Relaxed structures: SnSi4

Biaxial strain was applied to SnSi4 in the (001) plane. Positive strain is tensile. Indices refer to the conventional cell of the ordered crystal (Cm). On the hexagonal axes of the simpler crystal in which Si and Sn aren't told apart, (001) is of the type {0001}. The atoms and the rest of the lattice relaxed, so that the only stress is the imposed one.

SnSi4 (Cm), -2.4% biaxial strain in the (001) plane, relaxed in PBEsol (VASP):
{"group": "Cm", "cell": {"a": 6.744, "b": 3.903, "c": 16.734, "beta": 97.61}, "sites": [["Si", "2a", 0.0519, 0.5, 0.6554], ["Si", "2a", 0.098, 0, 0.2943], ["Si", "2a", 0.145, 0, 0.4351], ["Si", "2a", 0.2026, 0.5, 0.1069], ["Si", "2a", 0.2495, 0.5, 0.2489], ["Si", "2a", 0.3541, 0, 0.0617], ["Si", "2a", 0.4004, 0.5, 0.7007], ["Si", "2a", 0.4469, 0.5, 0.8414], ["Sn", "2a", 0.3018, 0, 0.906], ["Sn", "2a", 0.4999, 0, 0.4997]]}

SnSi4 (Cm), -1.2% biaxial strain in the (001) plane, relaxed in PBEsol (VASP):
{"group": "Cm", "cell": {"a": 6.827, "b": 3.951, "c": 16.627, "beta": 97.72}, "sites": [["Si", "2a", 0.0528, 0, 0.1578], ["Si", "2a", 0.0998, 0, 0.2997], ["Si", "2a", 0.1458, 0.5, 0.938], ["Si", "2a", 0.2505, 0, 0.7505], ["Si", "2a", 0.2974, 0, 0.8936], ["Si", "2a", 0.3547, 0.5, 0.564], ["Si", "2a", 0.402, 0.5, 0.7059], ["Si", "2a", 0.448, 0, 0.3442], ["Sn", "2a", 0.0004, 0.5, 0.5012], ["Sn", "2a", 0.1985, 0.5, 0.095]]}

SnSi4 (Cm), +1.2% biaxial strain in the (001) plane, relaxed in PBEsol (VASP):
{"group": "Cm", "cell": {"a": 6.993, "b": 4.047, "c": 16.459, "beta": 98.11}, "sites": [["Si", "2a", 0.0521, 0.5, 0.6565], ["Si", "2a", 0.0981, 0, 0.294], ["Si", "2a", 0.1458, 0, 0.4378], ["Si", "2a", 0.2019, 0.5, 0.1056], ["Si", "2a", 0.2501, 0.5, 0.2504], ["Si", "2a", 0.354, 0, 0.0622], ["Si", "2a", 0.4, 0.5, 0.6997], ["Si", "2a", 0.4478, 0.5, 0.8435], ["Sn", "2a", 0.3012, 0, 0.903], ["Sn", "2a", 0.4992, 0, 0.4973]]}

SnSi4 (Cm), +2.4% biaxial strain in the (001) plane, relaxed in PBEsol (VASP):
{"group": "Cm", "cell": {"a": 7.076, "b": 4.095, "c": 16.38, "beta": 98.25}, "sites": [["Si", "2a", 0.0522, 0.5, 0.6568], ["Si", "2a", 0.0981, 0, 0.2937], ["Si", "2a", 0.1459, 0, 0.4384], ["Si", "2a", 0.2018, 0.5, 0.1052], ["Si", "2a", 0.2503, 0.5, 0.2507], ["Si", "2a", 0.3541, 0, 0.0625], ["Si", "2a", 0.3999, 0.5, 0.6995], ["Si", "2a", 0.4479, 0.5, 0.8442], ["Sn", "2a", 0.3009, 0, 0.9023], ["Sn", "2a", 0.4989, 0, 0.4966]]}

SnSi4 (Cm), +2.4% biaxial strain in the (001) plane, other dimensions held, relaxed in PBEsol (VASP):
{"group": "Cm", "cell": {"a": 7.076, "b": 4.095, "c": 16.547, "beta": 98.09}, "sites": [["Si", "2a", 0.0522, 0.5, 0.6565], ["Si", "2a", 0.0981, 0, 0.2942], ["Si", "2a", 0.1459, 0, 0.4382], ["Si", "2a", 0.202, 0.5, 0.1056], ["Si", "2a", 0.2501, 0.5, 0.2504], ["Si", "2a", 0.3541, 0, 0.0621], ["Si", "2a", 0.4, 0.5, 0.6999], ["Si", "2a", 0.4478, 0.5, 0.8438], ["Sn", "2a", 0.3008, 0, 0.9025], ["Sn", "2a", 0.4989, 0, 0.4968]]}
